Relaxed structures: FeSe

In FeSe, every Se atom was replaced by S or Te. Each began in the structure of FeSe, and the atoms and the lattice relaxed within its symmetry.

FeTe (Cmme), spin-polarized, relaxed in rev-vdW-DF2 (VASP):
{"group": "Cmme", "cell": {"a": 5.185, "b": 5.364, "c": 6.278}, "sites": [["Fe", "4a", 0.25, 0, 0], ["Te", "4g", 0, 0.25, 0.7271]]}

FeS (Cmme), held on the lattice of FeSe, spin-polarized, relaxed in rev-vdW-DF2 (VASP):
{"group": "Cmme", "cell": {"a": 5.085, "b": 5.177, "c": 5.574}, "sites": [["Fe", "4a", 0.25, 0, 0], ["S", "4g", 0, 0.25, 0.7827]]}
